Crystal record: Fe5Ni2 (C2/m)

The starting structure is that of Fe (Im-3m), with 2/7 of the Fe replaced by Ni in one ordered arrangement.

Structure relaxed by PBE in the program VASP.

Computing times, on virtual CPUs of a shared server
Method | k-points | One run
PBE (VASP) | 15×9×9 | 3.1 min on 16 CPUs
One run is the wall time to compute the 7-atom cell from scratch, at fixed geometry with those k-points, plus any analysis of its bands, orbitals and charges, which differs between methods.

The density of states is a broadened average over interpolated bands, and can be 20% or more from the value at the Fermi level itself. The spins were started parallel, and another order may lie lower.

Formation energy (eV/atom): PBE gives 0.017
Spin moment per atom (μB): PBE gives 2.01
Volume per atom (Å³): PBE gives 11.53
Density of states at E_F (states/eV per atom): PBE gives 1.01

It has no band gap in PBE, and the states at the Fermi level are mainly Fe d and Ni d. The machine-learned potential SevenNet-0 has no result, as it relaxes the parent to another structure.

data_Fe5Ni2
_symmetry_space_group_name_H-M 'C2/m'
_symmetry_Int_Tables_number 12
_cell_length_a 16.778
_cell_length_b 3.936
_cell_length_c 2.469
_cell_angle_alpha 90
_cell_angle_beta 97.99
_cell_angle_gamma 90
loop_
_atom_site_label
_atom_site_fract_x
_atom_site_fract_y
_atom_site_fract_z
Fe1 0 0 0
Fe2 0.8573 0 0.1033
Fe3 0.2845 0 0.7033
Ni1 0.4265 0 0.5231